Relaxed structures: Li4Mg2PbSn

One point defect at a time was put into Li4Mg2PbSn: Sn vacancy; Li-on-Sn antisite. The perfect cell has 32 atoms. Its lattice was held, and the atoms relaxed.

A neutral Sn vacancy in Li4Mg2PbSn (R-3m), 32-atom cell, relaxed in PBE (VASP):
{"group": "R-3m", "cell": {"a": 9.537, "c": 23.383}, "sites": [["Li", "6c", 0, 0, 0.1211], ["Li", "6c", 0, 0, 0.3721], ["Li", "18h", 0.0039, 0.5019, 0.6263], ["Li", "18h", 0.0042, 0.5021, 0.8763], ["Mg", "6c", 0, 0, 0.2505], ["Mg", "18h", 0.0118, 0.5059, 0.2484], ["Pb", "3b", 0, 0, 0.5], ["Pb", "9d", 0, 0.5, 0.5], ["Sn", "9e", 0, 0.5, 0]]}

A neutral Li-on-Sn antisite in Li4Mg2PbSn (R-3m), 32-atom cell, relaxed in PBE (VASP):
{"group": "R-3m", "cell": {"a": 9.537, "c": 23.383}, "sites": [["Li", "3a", 0, 0, 0], ["Li", "6c", 0, 0, 0.1254], ["Li", "6c", 0, 0, 0.3738], ["Li", "18h", 0.0005, 0.5003, 0.8759], ["Li", "18h", 0.0045, 0.5022, 0.3747], ["Mg", "6c", 0, 0, 0.2509], ["Mg", "18h", 0.0007, 0.5004, 0.251], ["Pb", "3b", 0, 0, 0.5], ["Pb", "9d", 0, 0.5, 0.5], ["Sn", "9e", 0, 0.5, 0]]}
